Relaxed structures: HfRh4Ga3

In HfRh4Ga3, one Ga atom in 12 (site 2 of 3) was replaced by Si or Zn. All runs used one cell of 32 atoms, in which the atoms and the lattice relaxed.

HfRh4Ga3 (P4/mmm), relaxed in HSE06:
{"group": "P4/mmm", "cell": {"a": 4.187, "c": 6.559}, "sites": [["Ga", "1b", 0, 0, 0.5], ["Ga", "1c", 0.5, 0.5, 0], ["Ga", "1d", 0.5, 0.5, 0.5], ["Hf", "1a", 0, 0, 0], ["Rh", "4i", 0, 0.5, 0.2637]]}

Si substituting for Ga (site 2 of 3) in HfRh4Ga3 (P4/mmm), 1 in 12, relaxed in r2SCAN:
{"group": "I4/mmm", "cell": {"a": 8.347, "c": 13.204}, "sites": [["Ga", "2b", 0, 0, 0.5], ["Ga", "4c", 0, 0.5, 0], ["Ga", "4d", 0, 0.5, 0.25], ["Ga", "4e", 0, 0, 0.249], ["Ga", "8f", 0.25, 0.25, 0.25], ["Hf", "8h", 0.2468, 0.2468, 0.5], ["Rh", "16n", 0, 0.2468, 0.1275], ["Rh", "16n", 0, 0.2506, 0.3652], ["Si", "2a", 0, 0, 0]]}

Si substituting for Ga (site 2 of 3) in HfRh4Ga3 (P4/mmm), 1 in 12, relaxed in PBEsol:
{"group": "I4/mmm", "cell": {"a": 8.305, "c": 13.185}, "sites": [["Ga", "2a", 0, 0, 0], ["Ga", "4c", 0, 0.5, 0], ["Ga", "4d", 0, 0.5, 0.25], ["Ga", "4e", 0, 0, 0.2505], ["Ga", "8f", 0.25, 0.25, 0.25], ["Hf", "8h", 0.2473, 0.2473, 0], ["Rh", "16n", 0, 0.2469, 0.3718], ["Rh", "16n", 0, 0.2507, 0.1342], ["Si", "2b", 0, 0, 0.5]]}

Si substituting for Ga (site 2 of 3) in HfRh4Ga3 (P4/mmm), 1 in 12, relaxed in HSE06:
{"group": "I4/mmm", "cell": {"a": 8.343, "c": 13.178}, "sites": [["Ga", "2a", 0, 0, 0], ["Ga", "4c", 0, 0.5, 0], ["Ga", "4d", 0, 0.5, 0.25], ["Ga", "4e", 0, 0, 0.252], ["Ga", "8f", 0.25, 0.25, 0.25], ["Hf", "8h", 0.246, 0.246, 0], ["Rh", "16n", 0, 0.2469, 0.3739], ["Rh", "16n", 0, 0.2502, 0.1352], ["Si", "2b", 0, 0, 0.5]]}

Zn substituting for Ga (site 2 of 3) in HfRh4Ga3 (P4/mmm), 1 in 12, relaxed in r2SCAN:
{"group": "I4/mmm", "cell": {"a": 8.402, "c": 13.034}, "sites": [["Ga", "2a", 0, 0, 0], ["Ga", "4c", 0, 0.5, 0], ["Ga", "4d", 0, 0.5, 0.25], ["Ga", "4e", 0, 0, 0.2486], ["Ga", "8f", 0.25, 0.25, 0.25], ["Hf", "8h", 0.2456, 0.2456, 0.5], ["Rh", "16n", 0, 0.2503, 0.3647], ["Rh", "16n", 0, 0.2503, 0.1291], ["Zn", "2b", 0, 0, 0.5]]}

Zn substituting for Ga (site 2 of 3) in HfRh4Ga3 (P4/mmm), 1 in 12, relaxed in PBEsol:
{"group": "I4/mmm", "cell": {"a": 8.358, "c": 13.018}, "sites": [["Ga", "2a", 0, 0, 0], ["Ga", "4c", 0, 0.5, 0], ["Ga", "4d", 0, 0.5, 0.25], ["Ga", "4e", 0, 0, 0.2488], ["Ga", "8f", 0.25, 0.25, 0.25], ["Hf", "8h", 0.2459, 0.2459, 0.5], ["Rh", "16n", 0, 0.2503, 0.3651], ["Rh", "16n", 0, 0.2503, 0.1295], ["Zn", "2b", 0, 0, 0.5]]}

Zn substituting for Ga (site 2 of 3) in HfRh4Ga3 (P4/mmm), 1 in 12, relaxed in HSE06:
{"group": "I4/mmm", "cell": {"a": 8.402, "c": 13.008}, "sites": [["Ga", "2a", 0, 0, 0], ["Ga", "4c", 0, 0.5, 0], ["Ga", "4d", 0, 0.5, 0.25], ["Ga", "4e", 0, 0, 0.248], ["Ga", "8f", 0.25, 0.25, 0.25], ["Hf", "8h", 0.2447, 0.2447, 0.5], ["Rh", "16n", 0, 0.2503, 0.3638], ["Rh", "16n", 0, 0.2506, 0.1278], ["Zn", "2b", 0, 0, 0.5]]}
